Crystal record: PbSn3Si2N8 (Pm)

PbSn3Si2N8 was derived from GeSi5N8 (Pm; itself made from Si3N4 by substitution) by replacing 60% of the Si by Sn in an ordered pattern, then replacing Ge by Pb.

Method
We optimised the atoms and lattice with plane-wave PBE, keeping the symmetry. We then ran the hybrid HSE06 on the result. For comparison we relaxed it with the machine-learned potential PET-OMat-S.

Computing times, on virtual CPUs of a shared Intel Xeon (Granite Rapids) server
Method | k-points | One run
PBE | 4×8×4 | 3.6 min on 1 CPU
r2SCAN | 4×8×4 | 80 s on 2 CPUs
HSE06 | 2×5×2 | 8.3 min on 1 CPU
PET-OMat-S | n/a | under 1 s on 1 CPU
One run is the wall time to compute the 14-atom cell from scratch, at fixed geometry with those k-points, plus any analysis of its bands, orbitals and charges, which differs between methods.

Spin-orbit coupling is left out of the properties listed below, though the crystal holds Pb.

Structure
data_PbSn3Si2N8
_symmetry_space_group_name_H-M 'Pm'
_symmetry_Int_Tables_number 6
_cell_length_a 8.569
_cell_length_b 3.281
_cell_length_c 8.609
_cell_angle_alpha 90
_cell_angle_beta 118.93
_cell_angle_gamma 90
loop_
_atom_site_label
_atom_site_fract_x
_atom_site_fract_y
_atom_site_fract_z
N1 0.68 0 0.3578
N2 0.324 0.5 0.6475
N3 0.6902 0 0.9759
N4 0.0024 0.5 0.3282
N5 0.6992 0.5 0.6418
N6 0.2857 0 0.3601
N7 0.3507 0.5 0.0048
N8 0.9914 0 0.6894
Sn1 0.8435 0 0.2472
Si1 0.2329 0.5 0.4193
Sn2 0.5956 0.5 0.8187
Si2 0.7589 0 0.5848
Sn3 0.1478 0.5 0.7447
Pb1 0.3975 0 0.1797

Properties
Property | PBE | HSE06 | PET-OMat-S
Band gap (eV) | 0.45 | 1.61 | n/a
Formation energy (eV/atom) | 0.119 | n/a | 0.016
Volume per atom (Å³) | 15.13 | n/a | 15.14
Bulk modulus (GPa) | n/a | n/a | 124

In PBE the gap is direct; the valence edge is mainly N p.

Stability
At 0 K, PET-OMat-S finds no imaginary vibration in a supercell of 56 atoms. In PBE it is unstable against its elements.